Relaxed structures: Ba3PtO4

In Ba3PtO4, every Pt atom was replaced by Ni, Pd or Sn. Each began in the structure of Ba3PtO4, and the atoms and the lattice relaxed within its symmetry.

Ba3PtO4 (I4/mmm), relaxed in AM05 (VASP):
{"group": "I4/mmm", "cell": {"a": 6.347, "c": 7.076}, "sites": [["Ba", "2a", 0, 0, 0], ["Ba", "4d", 0, 0.5, 0.25], ["O", "8h", 0.2262, 0.2262, 0.5], ["Pt", "2b", 0, 0, 0.5]]}

Ba3PtO4 (I4/mmm), relaxed in GAM (VASP):
{"group": "I4/mmm", "cell": {"a": 6.489, "c": 7.335}, "sites": [["Ba", "2a", 0, 0, 0], ["Ba", "4d", 0, 0.5, 0.25], ["O", "8h", 0.2267, 0.2267, 0.5], ["Pt", "2b", 0, 0, 0.5]]}

Ba3PtO4 (I4/mmm), relaxed in r2SCAN+rVV10 (our DFT code):
{"group": "I4/mmm", "cell": {"a": 6.38, "c": 7.037}, "sites": [["Ba", "2a", 0, 0, 0], ["Ba", "4d", 0, 0.5, 0.25], ["O", "8h", 0.2259, 0.2259, 0.5], ["Pt", "2b", 0, 0, 0.5]]}

Ba3PtO4 (I4/mmm), relaxed in HISS (our DFT code):
{"group": "I4/mmm", "cell": {"a": 6.365, "c": 7.089}, "sites": [["Ba", "2a", 0, 0, 0], ["Ba", "4d", 0, 0.5, 0.25], ["O", "8h", 0.2249, 0.2249, 0.5], ["Pt", "2b", 0, 0, 0.5]]}

Ba3PtO4 (I4/mmm), relaxed in optB88-vdW (SIESTA):
{"group": "I4/mmm", "cell": {"a": 6.454, "c": 7.109}, "sites": [["Ba", "2a", 0, 0, 0], ["Ba", "4d", 0, 0.5, 0.25], ["O", "8h", 0.2265, 0.2265, 0.5], ["Pt", "2b", 0, 0, 0.5]]}

Ba3NiO4 (I4/mmm), unstable to distortion according to a learned potential, relaxed in r2SCAN (our DFT code):
{"group": "I4/mmm", "cell": {"a": 6.228, "c": 7.128}, "sites": [["Ba", "2a", 0, 0, 0], ["Ba", "4d", 0, 0.5, 0.25], ["Ni", "2b", 0, 0, 0.5], ["O", "8h", 0.2149, 0.2149, 0.5]]}

Ba3NiO4 (I4/mmm), unstable to distortion according to a learned potential, relaxed in PBEsol (our DFT code):
{"group": "I4/mmm", "cell": {"a": 6.165, "c": 7.051}, "sites": [["Ba", "2a", 0, 0, 0], ["Ba", "4d", 0, 0.5, 0.25], ["Ni", "2b", 0, 0, 0.5], ["O", "8h", 0.2156, 0.2156, 0.5]]}

Ba3NiO4 (I4/mmm), unstable to distortion according to a learned potential, relaxed in GAM (VASP):
{"group": "I4/mmm", "cell": {"a": 6.344, "c": 7.324}, "sites": [["Ba", "2a", 0, 0, 0], ["Ba", "4d", 0, 0.5, 0.25], ["Ni", "2b", 0, 0, 0.5], ["O", "8h", 0.2185, 0.2185, 0.5]]}

Ba3NiO4 (I4/mmm), unstable to distortion according to a learned potential, relaxed in r2SCAN+rVV10 (our DFT code):
{"group": "I4/mmm", "cell": {"a": 6.21, "c": 7.058}, "sites": [["Ba", "2a", 0, 0, 0], ["Ba", "4d", 0, 0.5, 0.25], ["Ni", "2b", 0, 0, 0.5], ["O", "8h", 0.215, 0.215, 0.5]]}

Ba3NiO4 (I4/mmm), unstable to distortion according to a learned potential, relaxed in HSE06 (our DFT code):
{"group": "I4/mmm", "cell": {"a": 6.22, "c": 7.116}, "sites": [["Ba", "2a", 0, 0, 0], ["Ba", "4d", 0, 0.5, 0.25], ["Ni", "2b", 0, 0, 0.5], ["O", "8h", 0.2156, 0.2156, 0.5]]}

Ba3PdO4 (I4/mmm), unstable to distortion according to a learned potential, relaxed in PBEsol (our DFT code):
{"group": "I4/mmm", "cell": {"a": 6.327, "c": 7.021}, "sites": [["Ba", "2a", 0, 0, 0], ["Ba", "4d", 0, 0.5, 0.25], ["O", "8h", 0.2258, 0.2258, 0.5], ["Pd", "2b", 0, 0, 0.5]]}

Ba3PdO4 (I4/mmm), unstable to distortion according to a learned potential, relaxed in GAM (VASP):
{"group": "I4/mmm", "cell": {"a": 6.504, "c": 7.309}, "sites": [["Ba", "2a", 0, 0, 0], ["Ba", "4d", 0, 0.5, 0.25], ["O", "8h", 0.2278, 0.2278, 0.5], ["Pd", "2b", 0, 0, 0.5]]}

Ba3PdO4 (I4/mmm), unstable to distortion according to a learned potential, relaxed in r2SCAN+rVV10 (our DFT code):
{"group": "I4/mmm", "cell": {"a": 6.372, "c": 7.026}, "sites": [["Ba", "2a", 0, 0, 0], ["Ba", "4d", 0, 0.5, 0.25], ["O", "8h", 0.2255, 0.2255, 0.5], ["Pd", "2b", 0, 0, 0.5]]}

Ba3PdO4 (I4/mmm), unstable to distortion according to a learned potential, relaxed in HSE06 (our DFT code):
{"group": "I4/mmm", "cell": {"a": 6.368, "c": 7.118}, "sites": [["Ba", "2a", 0, 0, 0], ["Ba", "4d", 0, 0.5, 0.25], ["O", "8h", 0.2251, 0.2251, 0.5], ["Pd", "2b", 0, 0, 0.5]]}

Ba3SnO4 (I4/mmm), unstable to distortion according to a learned potential, relaxed in r2SCAN (our DFT code):
{"group": "I4/mmm", "cell": {"a": 6.545, "c": 7.394}, "sites": [["Ba", "2a", 0, 0, 0], ["Ba", "4d", 0, 0.5, 0.25], ["O", "8h", 0.2291, 0.2291, 0.5], ["Sn", "2b", 0, 0, 0.5]]}

Ba3SnO4 (I4/mmm), unstable to distortion according to a learned potential, relaxed in PBEsol (our DFT code):
{"group": "I4/mmm", "cell": {"a": 6.502, "c": 7.29}, "sites": [["Ba", "2a", 0, 0, 0], ["Ba", "4d", 0, 0.5, 0.25], ["O", "8h", 0.2314, 0.2314, 0.5], ["Sn", "2b", 0, 0, 0.5]]}

Ba3SnO4 (I4/mmm), unstable to distortion according to a learned potential, relaxed in AM05 (VASP):
{"group": "I4/mmm", "cell": {"a": 6.52, "c": 7.332}, "sites": [["Ba", "2a", 0, 0, 0], ["Ba", "4d", 0, 0.5, 0.25], ["O", "8h", 0.2315, 0.2315, 0.5], ["Sn", "2b", 0, 0, 0.5]]}

Ba3SnO4 (I4/mmm), unstable to distortion according to a learned potential, relaxed in GAM (VASP):
{"group": "I4/mmm", "cell": {"a": 6.693, "c": 7.596}, "sites": [["Ba", "2a", 0, 0, 0], ["Ba", "4d", 0, 0.5, 0.25], ["O", "8h", 0.2319, 0.2319, 0.5], ["Sn", "2b", 0, 0, 0.5]]}

Ba3SnO4 (I4/mmm), unstable to distortion according to a learned potential, relaxed in r2SCAN+rVV10 (our DFT code):
{"group": "I4/mmm", "cell": {"a": 6.521, "c": 7.322}, "sites": [["Ba", "2a", 0, 0, 0], ["Ba", "4d", 0, 0.5, 0.25], ["O", "8h", 0.2293, 0.2293, 0.5], ["Sn", "2b", 0, 0, 0.5]]}

Ba3SnO4 (I4/mmm), unstable to distortion according to a learned potential, relaxed in HISS (our DFT code):
{"group": "I4/mmm", "cell": {"a": 6.475, "c": 7.415}, "sites": [["Ba", "2a", 0, 0, 0], ["Ba", "4d", 0, 0.5, 0.25], ["O", "8h", 0.2265, 0.2265, 0.5], ["Sn", "2b", 0, 0, 0.5]]}

Ba3SnO4 (I4/mmm), unstable to distortion according to a learned potential, relaxed in HSE06 (our DFT code):
{"group": "I4/mmm", "cell": {"a": 6.512, "c": 7.433}, "sites": [["Ba", "2a", 0, 0, 0], ["Ba", "4d", 0, 0.5, 0.25], ["O", "8h", 0.2282, 0.2282, 0.5], ["Sn", "2b", 0, 0, 0.5]]}

Ba3SnO4 (I4/mmm), unstable to distortion according to a learned potential, relaxed in optB88-vdW (SIESTA):
{"group": "I4/mmm", "cell": {"a": 6.682, "c": 7.288}, "sites": [["Ba", "2a", 0, 0, 0], ["Ba", "4d", 0, 0.5, 0.25], ["O", "8h", 0.2347, 0.2347, 0.5], ["Sn", "2b", 0, 0, 0.5]]}

Ba3NiO4 (I4/mmm), held on the lattice of Ba3PtO4, relaxed in r2SCAN (our DFT code):
{"group": "I4/mmm", "cell": {"a": 6.4, "c": 7.114}, "sites": [["Ba", "2a", 0, 0, 0], ["Ba", "4d", 0, 0.5, 0.25], ["Ni", "2b", 0, 0, 0.5], ["O", "8h", 0.2136, 0.2136, 0.5]]}

Ba3NiO4 (I4/mmm), held on the lattice of Ba3PtO4, relaxed in PBEsol (our DFT code):
{"group": "I4/mmm", "cell": {"a": 6.338, "c": 7.027}, "sites": [["Ba", "2a", 0, 0, 0], ["Ba", "4d", 0, 0.5, 0.25], ["Ni", "2b", 0, 0, 0.5], ["O", "8h", 0.2142, 0.2142, 0.5]]}

Ba3NiO4 (I4/mmm), held on the lattice of Ba3PtO4, relaxed in GAM (VASP):
{"group": "I4/mmm", "cell": {"a": 6.489, "c": 7.335}, "sites": [["Ba", "2a", 0, 0, 0], ["Ba", "4d", 0, 0.5, 0.25], ["Ni", "2b", 0, 0, 0.5], ["O", "8h", 0.2175, 0.2175, 0.5]]}

Ba3NiO4 (I4/mmm), held on the lattice of Ba3PtO4, relaxed in r2SCAN+rVV10 (our DFT code):
{"group": "I4/mmm", "cell": {"a": 6.38, "c": 7.037}, "sites": [["Ba", "2a", 0, 0, 0], ["Ba", "4d", 0, 0.5, 0.25], ["Ni", "2b", 0, 0, 0.5], ["O", "8h", 0.2136, 0.2136, 0.5]]}

Ba3NiO4 (I4/mmm), held on the lattice of Ba3PtO4, relaxed in HSE06 (our DFT code):
{"group": "I4/mmm", "cell": {"a": 6.375, "c": 7.132}, "sites": [["Ba", "2a", 0, 0, 0], ["Ba", "4d", 0, 0.5, 0.25], ["Ni", "2b", 0, 0, 0.5], ["O", "8h", 0.2145, 0.2145, 0.5]]}
